Relaxed structures: Pb2SnTiO6

Biaxial strain was applied to Pb2SnTiO6 in the (100) plane. Positive strain is tensile. The atoms and the rest of the lattice relaxed, so that the only stress is the imposed one.

Pb2SnTiO6 (I4/m), -2% biaxial strain in the (100) plane, relaxed in PBE (VASP):
{"group": "C2/m", "cell": {"a": 8.041, "b": 8.001, "c": 5.577, "beta": 133.9}, "sites": [["O", "4g", 0, 0.2435, 0], ["O", "4i", 0.2067, 0, 0.4897], ["O", "4i", 0.2234, 0.5, 0.9323], ["Pb", "4h", 0, 0.2464, 0.5], ["Sn", "2b", 0, 0.5, 0], ["Ti", "2a", 0, 0, 0]]}

Pb2SnTiO6 (I4/m), -1% biaxial strain in the (100) plane, relaxed in PBE (VASP):
{"group": "C2/m", "cell": {"a": 8.043, "b": 8.083, "c": 5.634, "beta": 134.45}, "sites": [["O", "4g", 0, 0.2436, 0], ["O", "4i", 0.2059, 0, 0.4885], ["O", "4i", 0.2208, 0.5, 0.9279], ["Pb", "4h", 0, 0.2479, 0.5], ["Sn", "2b", 0, 0.5, 0], ["Ti", "2a", 0, 0, 0]]}

Pb2SnTiO6 (I4/m), +1% biaxial strain in the (100) plane, relaxed in PBE (VASP):
{"group": "C2/m", "cell": {"a": 8.051, "b": 8.246, "c": 5.642, "beta": 134.45}, "sites": [["O", "4g", 0, 0.2439, 0], ["O", "4i", 0.2037, 0, 0.4881], ["O", "4i", 0.2195, 0.5, 0.9247], ["Pb", "4h", 0, 0.2473, 0.5], ["Sn", "2b", 0, 0.5, 0], ["Ti", "2a", 0, 0, 0]]}

Pb2SnTiO6 (I4/m), +2% biaxial strain in the (100) plane, relaxed in PBE (VASP):
{"group": "C2/m", "cell": {"a": 8.054, "b": 8.328, "c": 5.596, "beta": 133.89}, "sites": [["O", "4g", 0, 0.2443, 0], ["O", "4i", 0.2023, 0, 0.4889], ["O", "4i", 0.2215, 0.5, 0.927], ["Pb", "4h", 0, 0.244, 0.5], ["Sn", "2b", 0, 0.5, 0], ["Ti", "2a", 0, 0, 0]]}

Pb2SnTiO6 (I4/m), +2% biaxial strain in the (100) plane, other dimensions held, relaxed in PBE (VASP):
{"group": "C2/m", "cell": {"a": 8.129, "b": 8.328, "c": 5.691, "beta": 134.43}, "sites": [["O", "4g", 0, 0.244, 0], ["O", "4i", 0.2041, 0, 0.92], ["O", "4i", 0.2217, 0.5, 0.5149], ["Pb", "4h", 0, 0.2453, 0.5], ["Sn", "2b", 0, 0.5, 0], ["Ti", "2a", 0, 0, 0]]}
